Relaxed structures: Sr2NiCuSb2

In Sr2NiCuSb2, one Ni atom in 4 was replaced by Al, Fe or Co. All runs used one cell of 24 atoms, in which the atoms and the lattice relaxed.

Sr2NiCuSb2 (P-6m2), relaxed in r2SCAN:
{"group": "P-6m2", "cell": {"a": 4.398, "c": 9.222}, "sites": [["Cu", "1f", "2/3", "1/3", 0.5], ["Ni", "1c", "1/3", "2/3", 0], ["Sb", "1d", "1/3", "2/3", 0.5], ["Sb", "1e", "2/3", "1/3", 0], ["Sr", "2g", 0, 0, 0.2454]]}

Sr2NiCuSb2 (P-6m2), relaxed in PBEsol:
{"group": "P-6m2", "cell": {"a": 4.358, "c": 9.087}, "sites": [["Cu", "1f", "2/3", "1/3", 0.5], ["Ni", "1c", "1/3", "2/3", 0], ["Sb", "1d", "1/3", "2/3", 0.5], ["Sb", "1e", "2/3", "1/3", 0], ["Sr", "2g", 0, 0, 0.245]]}

Al substituting for Ni in Sr2NiCuSb2 (P-6m2), 1 in 4, relaxed in r2SCAN:
{"group": "P-6m2", "cell": {"a": 8.908, "c": 9.117}, "sites": [["Al", "1a", 0, 0, 0], ["Cu", "1f", "2/3", "1/3", 0.5], ["Cu", "3k", 0.1662, 0.3324, 0.5], ["Ni", "3j", 0.5016, 0.0031, 0], ["Sb", "1b", 0, 0, 0.5], ["Sb", "1e", "2/3", "1/3", 0], ["Sb", "3j", 0.1738, 0.3475, 0], ["Sb", "3k", 0.0005, 0.5002, 0.5], ["Sr", "2h", "1/3", "2/3", 0.2526], ["Sr", "6n", 0.3415, 0.1708, 0.2506]]}

Al substituting for Ni in Sr2NiCuSb2 (P-6m2), 1 in 4, relaxed in PBEsol:
{"group": "P-6m2", "cell": {"a": 8.833, "c": 8.961}, "sites": [["Al", "1a", 0, 0, 0], ["Cu", "1f", "2/3", "1/3", 0.5], ["Cu", "3k", 0.1663, 0.3325, 0.5], ["Ni", "3j", 0.5018, 0.0035, 0], ["Sb", "1b", 0, 0, 0.5], ["Sb", "1e", "2/3", "1/3", 0], ["Sb", "3j", 0.1743, 0.3486, 0], ["Sb", "3k", 0.0004, 0.5002, 0.5], ["Sr", "2h", "1/3", "2/3", 0.2526], ["Sr", "6n", 0.3416, 0.1708, 0.2499]]}

Fe substituting for Ni in Sr2NiCuSb2 (P-6m2), 1 in 4, spin-polarized, relaxed in r2SCAN:
{"group": "P-6m2", "cell": {"a": 8.871, "c": 9.155}, "sites": [["Cu", "1f", "2/3", "1/3", 0.5], ["Cu", "3k", 0.1664, 0.3328, 0.5], ["Fe", "1a", 0, 0, 0], ["Ni", "3j", 0.5008, 0.0016, 0], ["Sb", "1b", 0, 0, 0.5], ["Sb", "1e", "2/3", "1/3", 0], ["Sb", "3j", 0.1697, 0.3394, 0], ["Sb", "3k", 0.0007, 0.5003, 0.5], ["Sr", "2h", "1/3", "2/3", 0.2475], ["Sr", "6n", 0.338, 0.169, 0.2484]]}

Fe substituting for Ni in Sr2NiCuSb2 (P-6m2), 1 in 4, spin-polarized, relaxed in PBEsol:
{"group": "P-6m2", "cell": {"a": 8.769, "c": 9.022}, "sites": [["Cu", "1f", "2/3", "1/3", 0.5], ["Cu", "3k", 0.1665, 0.333, 0.5], ["Fe", "1a", 0, 0, 0], ["Ni", "3j", 0.5002, 0.0005, 0], ["Sb", "1b", 0, 0, 0.5], ["Sb", "1e", "2/3", "1/3", 0], ["Sb", "3j", 0.1683, 0.3365, 0], ["Sb", "3k", 0.0006, 0.5003, 0.5], ["Sr", "2h", "1/3", "2/3", 0.2454], ["Sr", "6n", 0.336, 0.168, 0.2467]]}

Co substituting for Ni in Sr2NiCuSb2 (P-6m2), 1 in 4, spin-polarized, relaxed in r2SCAN:
{"group": "P-6m2", "cell": {"a": 8.863, "c": 9.106}, "sites": [["Co", "1a", 0, 0, 0], ["Cu", "1f", "2/3", "1/3", 0.5], ["Cu", "3k", 0.1665, 0.333, 0.5], ["Ni", "3j", 0.0003, 0.5001, 0], ["Sb", "1b", 0, 0, 0.5], ["Sb", "1e", "2/3", "1/3", 0], ["Sb", "3j", 0.1673, 0.3345, 0], ["Sb", "3k", 0.0009, 0.5005, 0.5], ["Sr", "2h", "1/3", "2/3", 0.2459], ["Sr", "6n", 0.3374, 0.1687, 0.2486]]}

Co substituting for Ni in Sr2NiCuSb2 (P-6m2), 1 in 4, spin-polarized, relaxed in PBEsol:
{"group": "P-6m2", "cell": {"a": 8.736, "c": 9.045}, "sites": [["Co", "1a", 0, 0, 0], ["Cu", "1f", "2/3", "1/3", 0.5], ["Cu", "3k", 0.1666, 0.3333, 0.5], ["Ni", "3j", 0.0011, 0.5005, 0], ["Sb", "1b", 0, 0, 0.5], ["Sb", "1e", "2/3", "1/3", 0], ["Sb", "3j", 0.1659, 0.3318, 0], ["Sb", "3k", 0.0006, 0.5003, 0.5], ["Sr", "2h", "1/3", "2/3", 0.2435], ["Sr", "6n", 0.3343, 0.1671, 0.2459]]}
